Relaxed structures: In4AlP2Sb3

Films of In4AlP2Sb3 with (010) faces were cut to different thicknesses. Each has the bulk's composition, and bare surfaces. Indices refer to the conventional cell of the ordered crystal (Cm). The in-plane lattice was held at the bulk's, and all atoms relaxed.

In4AlP2Sb3 (Cm), relaxed in HSE06:
{"group": "Cm", "cell": {"a": 22.834, "b": 4.365, "c": 6.193, "beta": 105.65}, "sites": [["Al", "2a", 0.2, 0, 0.2266], ["In", "2a", 0.0016, 0, 0.0273], ["In", "2a", 0.1027, 0.5, 0.5807], ["In", "2a", 0.287, 0.5, 0.7696], ["In", "2a", 0.4082, 0, 0.3911], ["P", "2a", 0.0045, 0.5, 0.257], ["P", "2a", 0.1961, 0.5, 0.4181], ["Sb", "2a", 0.1054, 0, 0.8646], ["Sb", "2a", 0.2953, 0, 0.0572], ["Sb", "2a", 0.399, 0.5, 0.6578]]}

The (010) surface of In4AlP2Sb3 (Cm), 4.4 Å film, relaxed in HSE06:
20
Lattice="21.9997 -0.017 0 -0.0139 6.195 0 0 0 15.18" pbc="T T F"
Sb 8.659 1.833 5.914
Sb 13.308 1.8 5.912
Sb 4.374 1.833 6.107
P 17.701 1.624 6.638
P 21.925 1.782 6.6
In 10.992 2.951 7.018
Al 6.566 2.948 7.115
In 15.557 2.781 7.313
In 2.081 2.838 7.423
In 19.783 2.747 7.546
In 8.776 5.853 7.635
In 13.074 5.927 7.757
In 4.55 5.887 7.867
Al 17.559 6.037 8.066
In -0.015 6.057 8.162
P 6.695 4.73 8.542
P 10.918 4.888 8.581
Sb 15.367 4.922 9.073
Sb 2.301 4.906 9.268
Sb 19.652 4.922 9.266

The (010) surface of In4AlP2Sb3 (Cm), 4.4 Å film, relaxed in PBEsol:
20
Lattice="21.9064 -0.0006 0 -0.0092 6.1659 0 0 0 15.18" pbc="T T F"
Sb 8.626 1.834 5.941
Sb 13.245 1.811 5.92
Sb 4.362 1.834 6.113
P 17.628 1.639 6.583
P 21.837 1.796 6.553
In 10.948 2.942 7.066
Al 6.54 2.935 7.163
In 15.495 2.771 7.321
In 2.068 2.817 7.432
In 19.701 2.74 7.527
In 8.744 5.823 7.653
In 13.017 5.9 7.749
In 4.537 5.854 7.86
Al 17.489 6.018 8.018
In -0.01 6.025 8.115
P 6.67 4.722 8.598
P 10.879 4.879 8.628
Sb 15.31 4.917 9.067
Sb 19.575 4.917 9.24
Sb 2.287 4.894 9.26

The (010) surface of In4AlP2Sb3 (Cm), 4.4 Å film, relaxed in r2SCAN:
20
Lattice="22.0205 0.0039 0 -0.008 6.2047 0 0 0 15.18" pbc="T T F"
Sb 8.671 1.847 5.917
Sb 13.321 1.819 5.908
Sb 4.38 1.842 6.108
P 17.72 1.643 6.643
P 21.95 1.81 6.596
In 11.006 2.965 7.028
Al 6.575 2.956 7.118
In 15.57 2.797 7.318
In 2.085 2.843 7.43
In 19.805 2.767 7.55
In 8.791 5.867 7.63
In 13.091 5.947 7.75
In 4.556 5.898 7.863
Al 17.581 6.06 8.063
In -0.008 6.065 8.152
P 6.706 4.744 8.538
P 10.935 4.911 8.585
Sb 15.386 4.947 9.073
Sb 2.307 4.919 9.272
Sb 19.677 4.951 9.264

The (010) surface of In4AlP2Sb3 (Cm), 6.5 Å film, relaxed in HSE06:
30
Lattice="21.9997 -0.017 0 -0.0139 6.195 0 0 0 17.3558" pbc="T T F"
Sb 13.191 1.501 6.088
Sb 4.513 1.571 6.135
Sb 8.648 1.579 6.197
P 21.928 1.527 6.335
P 17.683 1.407 6.515
In 2.063 2.795 6.82
In 15.579 2.768 6.865
In 19.796 2.752 6.88
In 10.967 3.001 6.911
Al 6.561 2.966 7.052
In 8.76 0.112 8.678
In 4.643 0.202 8.679
In 13.048 0.216 8.678
Al 17.617 0.42 8.678
In 21.969 0.41 8.679
P 6.636 4.69 8.678
Sb 2.205 4.91 8.679
P 10.936 4.862 8.678
Sb 15.478 4.936 8.678
Sb 19.69 4.921 8.678
Al 6.561 2.966 10.305
In 10.967 3.001 10.445
In 2.062 2.795 10.538
In 15.579 2.768 10.49
In 19.795 2.752 10.476
P 17.682 1.407 10.841
P 21.927 1.527 11.022
Sb 4.513 1.572 11.223
Sb 8.648 1.579 11.159
Sb 13.191 1.501 11.268

The (010) surface of In4AlP2Sb3 (Cm), 6.5 Å film, relaxed in PBEsol:
30
Lattice="21.9064 -0.0006 0 -0.0092 6.1659 0 0 0 17.3558" pbc="T T F"
Sb 13.139 1.49 6.085
Sb 4.49 1.551 6.133
Sb 8.615 1.55 6.195
P 21.836 1.531 6.323
P 17.611 1.413 6.502
In 2.055 2.78 6.848
In 15.508 2.764 6.891
In 19.716 2.758 6.903
In 10.921 2.973 6.934
Al 6.536 2.935 7.073
In 8.723 0.123 8.678
In 4.648 0.227 8.68
In 12.975 0.249 8.677
Al 17.538 0.477 8.678
In 21.877 0.466 8.679
P 6.62 4.677 8.679
P 10.891 4.845 8.677
Sb 2.207 4.913 8.68
Sb 15.413 4.949 8.677
Sb 19.608 4.939 8.678
Al 6.536 2.936 10.284
In 10.921 2.973 10.421
In 2.055 2.779 10.511
In 15.508 2.764 10.463
In 19.715 2.758 10.453
P 17.61 1.413 10.853
P 21.835 1.531 11.035
Sb 8.615 1.549 11.16
Sb 4.49 1.551 11.225
Sb 13.139 1.49 11.269

The (010) surface of In4AlP2Sb3 (Cm), 6.5 Å film, relaxed in r2SCAN:
30
Lattice="22.0205 0.0039 0 -0.008 6.2047 0 0 0 17.3558" pbc="T T F"
Sb 13.205 1.517 6.079
Sb 4.522 1.575 6.131
Sb 8.66 1.589 6.19
P 21.951 1.548 6.329
P 17.701 1.427 6.515
In 2.068 2.796 6.82
In 15.593 2.787 6.864
In 19.817 2.774 6.878
In 10.979 3.017 6.91
Al 6.572 2.976 7.048
In 8.767 0.123 8.678
In 4.648 0.207 8.68
In 13.056 0.24 8.677
Al 17.633 0.442 8.678
In 21.99 0.438 8.679
P 6.649 4.695 8.679
Sb 2.211 4.918 8.68
P 10.952 4.883 8.677
Sb 15.496 4.964 8.677
Sb 19.714 4.951 8.678
Al 6.572 2.975 10.309
In 10.979 3.017 10.444
In 2.068 2.795 10.54
In 15.592 2.786 10.49
In 19.816 2.774 10.479
P 17.7 1.427 10.84
P 21.95 1.548 11.03
Sb 4.523 1.576 11.229
Sb 8.66 1.588 11.165
Sb 13.205 1.516 11.274

The (010) surface of In4AlP2Sb3 (Cm), 8.7 Å film, relaxed in HSE06:
40
Lattice="21.9997 -0.017 0 -0.0139 6.195 0 0 0 19.5316" pbc="T T F"
Sb 13.22 1.539 5.969
Sb 4.501 1.606 6.096
Sb 8.626 1.627 6.103
P 21.906 1.504 6.398
P 17.707 1.361 6.598
In 2.049 2.722 6.96
In 15.595 2.688 6.972
In 10.979 2.905 6.988
In 19.793 2.708 7.058
Al 6.551 2.897 7.175
In 8.762 -0.006 8.426
In 13.067 0.072 8.405
In 4.615 0.067 8.492
Al 17.611 0.313 8.695
In 21.968 0.306 8.659
P 6.642 4.653 8.746
P 10.935 4.813 8.664
Sb 15.491 4.848 8.724
Sb 2.19 4.818 8.786
Sb 19.685 4.836 8.831
Sb 8.692 1.747 10.701
Sb 13.197 1.712 10.746
P 17.649 1.547 10.787
Sb 4.498 1.759 10.808
Al 6.605 3.419 10.837
P 21.942 1.707 10.869
In 10.961 3.412 10.873
In 15.608 3.156 11.04
In 19.754 3.083 11.106
In 2.06 3.178 11.127
Al 17.544 5.986 12.357
In 8.787 5.814 12.474
In 21.972 5.994 12.544
In 4.588 5.794 12.56
In 13.042 5.811 12.572
P 6.7 4.467 12.934
P 10.899 4.61 13.134
Sb 15.493 4.695 13.436
Sb 19.619 4.716 13.429
Sb 2.213 4.645 13.563

The (010) surface of In4AlP2Sb3 (Cm), 8.7 Å film, relaxed in PBEsol:
40
Lattice="21.9064 -0.0006 0 -0.0092 6.1659 0 0 0 19.5316" pbc="T T F"
Sb 13.168 1.539 5.973
Sb 4.481 1.591 6.1
Sb 8.59 1.616 6.106
P 21.811 1.502 6.389
P 17.637 1.361 6.583
In 2.039 2.696 6.992
In 15.53 2.678 7.002
In 10.934 2.88 7.022
In 19.713 2.708 7.084
Al 6.522 2.868 7.211
In 8.727 0.002 8.427
In 13.002 0.092 8.409
In 4.604 0.081 8.499
Al 17.535 0.347 8.694
In 21.875 0.334 8.659
P 10.892 4.801 8.674
Sb 15.426 4.851 8.73
P 6.622 4.648 8.755
Sb 2.189 4.805 8.793
Sb 19.603 4.837 8.846
Sb 13.147 1.722 10.739
Sb 8.654 1.754 10.686
P 17.58 1.565 10.777
Sb 4.478 1.768 10.802
Al 6.577 3.431 10.838
P 21.85 1.718 10.858
In 10.918 3.417 10.873
In 15.552 3.164 11.033
In 19.675 3.085 11.105
In 2.044 3.175 11.123
Al 17.471 5.95 12.321
In 8.755 5.791 12.448
In 4.572 5.762 12.53
In 12.987 5.778 12.541
In 21.883 5.963 12.51
P 6.679 4.444 12.95
P 10.853 4.585 13.143
Sb 15.429 4.674 13.432
Sb 19.539 4.699 13.426
Sb 2.21 4.622 13.559

The (010) surface of In4AlP2Sb3 (Cm), 8.7 Å film, relaxed in r2SCAN:
40
Lattice="22.0205 0.0039 0 -0.008 6.2047 0 0 0 19.5316" pbc="T T F"
Sb 13.232 1.552 5.961
Sb 4.508 1.61 6.094
Sb 8.64 1.638 6.101
P 21.93 1.522 6.388
P 17.725 1.377 6.598
In 2.052 2.724 6.959
In 15.608 2.702 6.966
In 10.993 2.92 6.991
In 19.816 2.727 7.051
Al 6.561 2.912 7.162
In 8.767 0.005 8.43
In 13.076 0.09 8.406
In 4.621 0.075 8.497
Al 17.628 0.331 8.696
In 21.989 0.332 8.656
P 6.654 4.661 8.741
P 10.95 4.835 8.665
Sb 15.51 4.872 8.714
Sb 2.198 4.83 8.78
Sb 19.71 4.863 8.822
Sb 8.704 1.759 10.71
P 17.668 1.56 10.791
Sb 13.212 1.73 10.752
Sb 4.504 1.768 10.818
Al 6.614 3.432 10.836
P 21.964 1.734 10.868
In 10.975 3.432 10.876
In 15.627 3.179 11.035
In 19.773 3.109 11.102
In 2.061 3.19 11.126
Al 17.567 6.016 12.37
In 8.801 5.828 12.481
In 21.999 6.025 12.541
In 4.594 5.803 12.566
In 13.058 5.828 12.573
P 6.711 4.477 12.934
P 10.916 4.623 13.144
Sb 15.514 4.714 13.438
Sb 19.646 4.742 13.431
Sb 2.217 4.652 13.571
